Relaxed structures: ZrAuCu

The amount of Pd in ZrAuCu was varied, by putting it in place of one Au atom in cells of 48, 27 and 18 atoms. In each cell the atoms and the lattice relaxed.

ZrAuCu (P-6m2), relaxed in LDA (VASP):
{"group": "P-6m2", "cell": {"a": 4.433, "c": 2.83}, "sites": [["Au", "1d", "1/3", "2/3", 0.5], ["Cu", "1b", 0, 0, 0.5], ["Zr", "1e", "2/3", "1/3", 0]]}

ZrAuCu (P-6m2), relaxed in TM (VASP):
{"group": "P-6m2", "cell": {"a": 4.472, "c": 2.867}, "sites": [["Au", "1d", "1/3", "2/3", 0.5], ["Cu", "1b", 0, 0, 0.5], ["Zr", "1e", "2/3", "1/3", 0]]}

ZrAuCu (P-6m2), relaxed in r2SCAN+rVV10 (our DFT code):
{"group": "P-6m2", "cell": {"a": 4.46, "c": 2.909}, "sites": [["Au", "1d", "1/3", "2/3", 0.5], ["Cu", "1b", 0, 0, 0.5], ["Zr", "1e", "2/3", "1/3", 0]]}

ZrAuCu (P-6m2), relaxed in HSE06 (our DFT code):
{"group": "P-6m2", "cell": {"a": 4.505, "c": 2.903}, "sites": [["Au", "1d", "1/3", "2/3", 0.5], ["Cu", "1b", 0, 0, 0.5], ["Zr", "1e", "2/3", "1/3", 0]]}

ZrAuCu (P-6m2), relaxed in HSE03 (our DFT code):
{"group": "P-6m2", "cell": {"a": 4.505, "c": 2.91}, "sites": [["Au", "1d", "1/3", "2/3", 0.5], ["Cu", "1b", 0, 0, 0.5], ["Zr", "1e", "2/3", "1/3", 0]]}

Pd substituting for Au in ZrAuCu (P-6m2), 6.25% Pd, relaxed in r2SCAN (our DFT code):
{"group": "P-6m2", "cell": {"a": 8.962, "c": 11.618}, "sites": [["Au", "1b", 0, 0, 0.5], ["Au", "2g", 0, 0, 0.248], ["Au", "3j", 0.0004, 0.5002, 0], ["Au", "3k", 0.5, 0, 0.5], ["Au", "6n", 0.0001, 0.5001, 0.2494], ["Cu", "1c", "1/3", "2/3", 0], ["Cu", "1d", "1/3", "2/3", 0.5], ["Cu", "2h", "1/3", "2/3", 0.2476], ["Cu", "3j", 0.3323, 0.1661, 0], ["Cu", "3k", 0.3332, 0.1666, 0.5], ["Cu", "6n", 0.3333, 0.1667, 0.2494], ["Pd", "1a", 0, 0, 0], ["Zr", "2i", "2/3", "1/3", 0.1254], ["Zr", "2i", "2/3", "1/3", 0.3751], ["Zr", "6n", 0.1648, 0.3296, 0.1249], ["Zr", "6n", 0.1668, 0.3336, 0.3753]]}

Pd substituting for Au in ZrAuCu (P-6m2), 6.25% Pd, relaxed in PBEsol (our DFT code):
{"group": "P-6m2", "cell": {"a": 8.924, "c": 11.403}, "sites": [["Au", "1b", 0, 0, 0.5], ["Au", "2g", 0, 0, 0.2483], ["Au", "3j", 0.0003, 0.5002, 0], ["Au", "3k", 0, 0.5, 0.5], ["Au", "6n", 0.0002, 0.5001, 0.2495], ["Cu", "1c", "1/3", "2/3", 0], ["Cu", "1d", "1/3", "2/3", 0.5], ["Cu", "2h", "1/3", "2/3", 0.2476], ["Cu", "3j", 0.3322, 0.1661, 0], ["Cu", "3k", 0.3332, 0.1666, 0.5], ["Cu", "6n", 0.3333, 0.1667, 0.2497], ["Pd", "1a", 0, 0, 0], ["Zr", "2i", "2/3", "1/3", 0.1254], ["Zr", "2i", "2/3", "1/3", 0.3753], ["Zr", "6n", 0.1648, 0.3297, 0.1249], ["Zr", "6n", 0.1668, 0.3336, 0.3753]]}

Pd substituting for Au in ZrAuCu (P-6m2), 6.25% Pd, relaxed in r2SCAN+rVV10 (our DFT code):
{"group": "P-6m2", "cell": {"a": 8.94, "c": 11.524}, "sites": [["Au", "1b", 0, 0, 0.5], ["Au", "2g", 0, 0, 0.2481], ["Au", "3j", 0.0004, 0.5002, 0], ["Au", "3k", 0.5, 0, 0.5], ["Au", "6n", 0.0002, 0.5001, 0.2494], ["Cu", "1c", "1/3", "2/3", 0], ["Cu", "1d", "1/3", "2/3", 0.5], ["Cu", "2h", "1/3", "2/3", 0.2476], ["Cu", "3j", 0.3323, 0.1661, 0], ["Cu", "3k", 0.3332, 0.1666, 0.5], ["Cu", "6n", 0.3333, "1/6", 0.2495], ["Pd", "1a", 0, 0, 0], ["Zr", "2i", "2/3", "1/3", 0.1253], ["Zr", "2i", "2/3", "1/3", 0.3751], ["Zr", "6n", 0.1648, 0.3297, 0.1249], ["Zr", "6n", 0.1668, 0.3336, 0.3753]]}

Pd substituting for Au in ZrAuCu (P-6m2), 6.25% Pd, relaxed in HSE06 (our DFT code):
{"group": "P-6m2", "cell": {"a": 9.031, "c": 11.495}, "sites": [["Au", "1b", 0, 0, 0.5], ["Au", "2g", 0, 0, 0.248], ["Au", "3j", 0.0006, 0.5003, 0], ["Au", "3k", 0.5, 0, 0.5], ["Au", "6n", 0.0002, 0.5001, 0.2494], ["Cu", "1c", "1/3", "2/3", 0], ["Cu", "1d", "1/3", "2/3", 0.5], ["Cu", "2h", "1/3", "2/3", 0.2477], ["Cu", "3j", 0.3327, 0.1664, 0], ["Cu", "3k", 0.3333, 0.1666, 0.5], ["Cu", "6n", 0.3333, 0.1667, 0.2497], ["Pd", "1a", 0, 0, 0], ["Zr", "2i", "2/3", "1/3", 0.1257], ["Zr", "2i", "2/3", "1/3", 0.3752], ["Zr", "6n", 0.1647, 0.3294, 0.1254], ["Zr", "6n", 0.1668, 0.3336, 0.3755]]}

Pd substituting for Au in ZrAuCu (P-6m2), 6.25% Pd, relaxed in HSE03 (our DFT code):
{"group": "P-6m2", "cell": {"a": 9.032, "c": 11.519}, "sites": [["Au", "1b", 0, 0, 0.5], ["Au", "2g", 0, 0, 0.2481], ["Au", "3j", 0.0005, 0.5003, 0], ["Au", "3k", 0.5, 0, 0.5], ["Au", "6n", 0.0002, 0.5001, 0.2494], ["Cu", "1c", "1/3", "2/3", 0], ["Cu", "1d", "1/3", "2/3", 0.5], ["Cu", "2h", "1/3", "2/3", 0.2478], ["Cu", "3j", 0.3326, 0.1663, 0], ["Cu", "3k", 0.3332, 0.1666, 0.5], ["Cu", "6n", 0.3333, 0.1667, 0.2497], ["Pd", "1a", 0, 0, 0], ["Zr", "2i", "2/3", "1/3", 0.1256], ["Zr", "2i", "2/3", "1/3", 0.3752], ["Zr", "6n", 0.1647, 0.3295, 0.1253], ["Zr", "6n", 0.1668, 0.3336, 0.3755]]}

Pd substituting for Au in ZrAuCu (P-6m2), 11.1% Pd, relaxed in r2SCAN (our DFT code):
{"group": "P-62m", "cell": {"a": 7.732, "c": 8.789}, "sites": [["Au", "2d", "1/3", "2/3", 0.5], ["Au", "2e", 0, 0, 0.1689], ["Au", "4h", "1/3", "2/3", 0.1671], ["Cu", "3g", 0, 0.6676, 0.5], ["Cu", "6i", 0, 0.6663, 0.1676], ["Pd", "1b", 0, 0, 0.5], ["Zr", "3f", 0, 0.333, 0], ["Zr", "6i", 0, 0.33, 0.3343]]}

Pd substituting for Au in ZrAuCu (P-6m2), 11.1% Pd, relaxed in PBEsol (our DFT code):
{"group": "P-62m", "cell": {"a": 7.715, "c": 8.578}, "sites": [["Au", "2d", "1/3", "2/3", 0.5], ["Au", "2e", 0, 0, 0.1687], ["Au", "4h", "1/3", "2/3", 0.1671], ["Cu", "3g", 0, 0.6677, 0.5], ["Cu", "6i", 0, 0.6664, 0.1677], ["Pd", "1b", 0, 0, 0.5], ["Zr", "3f", 0, 0.3329, 0], ["Zr", "6i", 0, 0.3302, 0.3341]]}

Pd substituting for Au in ZrAuCu (P-6m2), 11.1% Pd, relaxed in r2SCAN+rVV10 (our DFT code):
{"group": "P-62m", "cell": {"a": 7.721, "c": 8.689}, "sites": [["Au", "2d", "1/3", "2/3", 0.5], ["Au", "2e", 0, 0, 0.1687], ["Au", "4h", "1/3", "2/3", 0.1671], ["Cu", "3g", 0, 0.6675, 0.5], ["Cu", "6i", 0, 0.6664, 0.1675], ["Pd", "1b", 0, 0, 0.5], ["Zr", "3f", 0, 0.333, 0], ["Zr", "6i", 0, 0.3301, 0.3343]]}

Pd substituting for Au in ZrAuCu (P-6m2), 11.1% Pd, relaxed in HSE06 (our DFT code):
{"group": "P-62m", "cell": {"a": 7.792, "c": 8.685}, "sites": [["Au", "2d", "1/3", "2/3", 0.5], ["Au", "2e", 0, 0, 0.1686], ["Au", "4h", "1/3", "2/3", 0.1671], ["Cu", "3g", 0, 0.6671, 0.5], ["Cu", "6i", 0, 0.6663, 0.1675], ["Pd", "1b", 0, 0, 0.5], ["Zr", "3f", 0, 0.333, 0], ["Zr", "6i", 0, 0.3299, 0.3344]]}

Pd substituting for Au in ZrAuCu (P-6m2), 11.1% Pd, relaxed in HSE03 (our DFT code):
{"group": "P-62m", "cell": {"a": 7.796, "c": 8.695}, "sites": [["Au", "2d", "1/3", "2/3", 0.5], ["Au", "2e", 0, 0, 0.1686], ["Au", "4h", "1/3", "2/3", 0.167], ["Cu", "3g", 0, 0.6672, 0.5], ["Cu", "6i", 0, 0.6663, 0.1674], ["Pd", "1b", 0, 0, 0.5], ["Zr", "3f", 0, 0.333, 0], ["Zr", "6i", 0, 0.3299, 0.3343]]}

Pd substituting for Au in ZrAuCu (P-6m2), 16.7% Pd, relaxed in r2SCAN (our DFT code):
{"group": "R32", "cell": {"a": 7.719, "c": 17.627}, "sites": [["Au", "3b", 0, 0, 0.5], ["Au", "6c", 0, 0, 0.165], ["Au", "6c", 0, 0, 0.3325], ["Cu", "9d", 0, 0.6677, 0], ["Cu", "9e", 0, 0.667, 0.5], ["Pd", "3a", 0, 0, 0], ["Zr", "18f", 0.0001, 0.3306, 0.0829]]}

Pd substituting for Au in ZrAuCu (P-6m2), 16.7% Pd, relaxed in PBEsol (our DFT code):
{"group": "R32", "cell": {"a": 7.712, "c": 17.129}, "sites": [["Au", "3b", 0, 0, 0.5], ["Au", "6c", 0, 0, 0.1652], ["Au", "6c", 0, 0, 0.3327], ["Cu", "9d", 0, 0.6677, 0], ["Cu", "9e", 0, 0.6669, 0.5], ["Pd", "3a", 0, 0, 0], ["Zr", "18f", 0, 0.3309, 0.083]]}

Pd substituting for Au in ZrAuCu (P-6m2), 16.7% Pd, relaxed in LDA (VASP):
{"group": "R32", "cell": {"a": 7.661, "c": 16.943}, "sites": [["Au", "3b", 0, 0, 0.5], ["Au", "6c", 0, 0, 0.1653], ["Au", "6c", 0, 0, 0.3327], ["Cu", "9d", 0, 0.6679, 0], ["Cu", "9e", 0, 0.6669, 0.5], ["Pd", "3a", 0, 0, 0], ["Zr", "18f", 0, 0.3308, 0.9171]]}

Pd substituting for Au in ZrAuCu (P-6m2), 16.7% Pd, relaxed in TM (VASP):
{"group": "R32", "cell": {"a": 7.725, "c": 17.202}, "sites": [["Au", "3b", 0, 0, 0.5], ["Au", "6c", 0, 0, 0.1653], ["Au", "6c", 0, 0, 0.3327], ["Cu", "9d", 0, 0.667, 0], ["Cu", "9e", 0, 0.6666, 0.5], ["Pd", "3a", 0, 0, 0], ["Zr", "18f", 0.0001, 0.331, 0.083]]}

Pd substituting for Au in ZrAuCu (P-6m2), 16.7% Pd, relaxed in r2SCAN+rVV10 (our DFT code):
{"group": "R32", "cell": {"a": 7.714, "c": 17.386}, "sites": [["Au", "3a", 0, 0, 0], ["Au", "6c", 0, 0, 0.1674], ["Au", "6c", 0, 0, 0.3349], ["Cu", "9d", 0, 0.667, 0], ["Cu", "9e", 0, 0.6676, 0.5], ["Pd", "3b", 0, 0, 0.5], ["Zr", "18f", 0.0001, 0.3308, 0.583]]}

Pd substituting for Au in ZrAuCu (P-6m2), 16.7% Pd, relaxed in HSE06 (our DFT code):
{"group": "R32", "cell": {"a": 7.796, "c": 17.32}, "sites": [["Au", "3a", 0, 0, 0], ["Au", "6c", 0, 0, 0.1674], ["Au", "6c", 0, 0, 0.3349], ["Cu", "9d", 0, 0.667, 0], ["Cu", "9e", 0, 0.6672, 0.5], ["Pd", "3b", 0, 0, 0.5], ["Zr", "18f", 0, 0.3308, 0.583]]}

Pd substituting for Au in ZrAuCu (P-6m2), 16.7% Pd, relaxed in HSE03 (our DFT code):
{"group": "R32", "cell": {"a": 7.798, "c": 17.354}, "sites": [["Au", "3a", 0, 0, 0], ["Au", "6c", 0, 0, 0.1675], ["Au", "6c", 0, 0, 0.335], ["Cu", "9d", 0, 0.667, 0], ["Cu", "9e", 0, 0.6673, 0.5], ["Pd", "3b", 0, 0, 0.5], ["Zr", "18f", 0, 0.3308, 0.583]]}
